Crystal record: AuO2 (Fmmm)

This crystal was built from CuO2 (Fmmm) by replacing Cu by Au.

Method
rev-vdW-DF2: plane-wave DFT (VASP), gave the structure
r2SCAN+rVV10: meta-GGA DFT (VASP), relaxed for itself

Computing times, on virtual CPUs of a shared AMD EPYC server
Method | k-points | One run
rev-vdW-DF2 (VASP) | 14×14×14 | 91 s on 2 CPUs
r2SCAN+rVV10 (VASP) | 14×14×14 | 2.5 min on 12 CPUs
One run is the wall time to compute the 3-atom cell from scratch, at fixed geometry with those k-points, plus any analysis of its bands, orbitals and charges, which differs between methods.

A machine-learned potential finds that this structure, once disturbed, distorts and gains at least 22 meV per atom. The Fermi velocity is from interpolated bands, which at times puts it 10 to 20% too low. The density of states is a broadened average over interpolated bands, and can be 20% or more from the value at the Fermi level itself.

Structure
The crystal is orthorhombic (Fmmm). Its primitive cell in JSON:
{"lattice_angstrom": [[3.0476, 0.0, 0.0], [-1.5238, -4.8374, 0.0], [-1.5238, 0.0, -3.3631]], "species": ["O", "O", "Au"], "fractional": [[0.8708, 0.7417, 0.0], [0.1292, 0.2583, 0.0], [0.5, 0.0, 0.0]]}

Properties
Formation energy (eV/atom): rev-vdW-DF2 gives 0.193
Volume per atom (Å³): rev-vdW-DF2 gives 16.53, r2SCAN+rVV10 gives 15.56
Density of states at E_F (states/eV per atom): rev-vdW-DF2 gives 0.80, r2SCAN+rVV10 gives 0.76
Mean Fermi velocity (10⁵ m/s): rev-vdW-DF2 gives 2.4, r2SCAN+rVV10 gives 2.5

It has no band gap in rev-vdW-DF2, and the states at the Fermi level are mainly O p and Au d. Local-orbital LDA in the program SIESTA disagrees on the volume per atom, giving 14.14 Å³.

Stability
In rev-vdW-DF2 it is unstable against its elements.